Relaxed structures: Fe2Se3O9

A uniaxial stress strained Fe2Se3O9 along [0001]. Positive strain is tensile. The atoms and the rest of the lattice relaxed, so that the only stress is the imposed one.

Fe2Se3O9 (P63/m), -1.5% uniaxial strain along [0001], spin-polarized, not the ground state, relaxed in r2SCAN (VASP):
{"group": "P6_3/m", "cell": {"a": 7.928, "c": 7.236}, "sites": [["Fe", "4f", "1/3", "2/3", 0.5461], ["O", "6h", 0.1176, 0.5226, 0.75], ["O", "12i", 0.1809, 0.7648, 0.0685], ["Se", "6h", 0.031, 0.7285, 0.25]]}

Fe2Se3O9 (P63/m), -1.5% uniaxial strain along [0001], spin-polarized, not the ground state, relaxed in PBEsol (GPAW):
{"group": "P6_3/m", "cell": {"a": 7.921, "c": 7.208}, "sites": [["Fe", "4f", "1/3", "2/3", 0.5445], ["O", "6h", 0.1159, 0.5241, 0.75], ["O", "12i", 0.183, 0.7705, 0.0671], ["Se", "6h", 0.0289, 0.7289, 0.25]]}

Fe2Se3O9 (P63/m), +1.5% uniaxial strain along [0001], spin-polarized, not the ground state, relaxed in r2SCAN (VASP):
{"group": "P6_3/m", "cell": {"a": 7.878, "c": 7.457}, "sites": [["Fe", "4f", "1/3", "2/3", 0.5482], ["O", "6h", 0.1181, 0.5959, 0.75], ["O", "12i", 0.1829, 0.4186, 0.0715], ["Se", "6h", 0.0354, 0.3053, 0.25]]}

Fe2Se3O9 (P63/m), +1.5% uniaxial strain along [0001], spin-polarized, not the ground state, relaxed in PBEsol (GPAW):
{"group": "P6_3/m", "cell": {"a": 7.874, "c": 7.427}, "sites": [["Fe", "4f", "1/3", "2/3", 0.5468], ["O", "6h", 0.1167, 0.5239, 0.75], ["O", "12i", 0.1849, 0.7697, 0.0702], ["Se", "6h", 0.0334, 0.7302, 0.25]]}

Fe2Se3O9 (P63/m), +3% uniaxial strain along [0001], spin-polarized, not the ground state, relaxed in r2SCAN (VASP):
{"group": "P6_3/m", "cell": {"a": 7.852, "c": 7.567}, "sites": [["Fe", "4f", "1/3", "2/3", 0.5489], ["O", "6h", 0.1184, 0.5222, 0.75], ["O", "12i", 0.1839, 0.764, 0.073], ["Se", "6h", 0.0374, 0.7307, 0.25]]}

Fe2Se3O9 (P63/m), +3% uniaxial strain along [0001], spin-polarized, not the ground state, relaxed in PBEsol (GPAW):
{"group": "P6_3/m", "cell": {"a": 7.852, "c": 7.537}, "sites": [["Fe", "4f", "1/3", "2/3", 0.5478], ["O", "6h", 0.1171, 0.5235, 0.75], ["O", "12i", 0.1858, 0.7692, 0.0716], ["Se", "6h", 0.0357, 0.7311, 0.25]]}

Fe2Se3O9 (P63/m), +3% uniaxial strain along [0001], other dimensions held, spin-polarized, not the ground state, relaxed in r2SCAN (VASP):
{"group": "P6_3/m", "cell": {"a": 7.902, "c": 7.567}, "sites": [["Fe", "4f", "1/3", "2/3", 0.5488], ["O", "6h", 0.1195, 0.5225, 0.75], ["O", "12i", 0.1821, 0.7606, 0.0729], ["Se", "6h", 0.0371, 0.7286, 0.25]]}

Fe2Se3O9 (P63/m), +3% uniaxial strain along [0001], other dimensions held, spin-polarized, not the ground state, relaxed in PBEsol (GPAW):
{"group": "P6_3/m", "cell": {"a": 7.902, "c": 7.537}, "sites": [["Fe", "4f", "1/3", "2/3", 0.5479], ["O", "6h", 0.1183, 0.5239, 0.75], ["O", "12i", 0.1841, 0.7658, 0.0714], ["Se", "6h", 0.0354, 0.7291, 0.25]]}
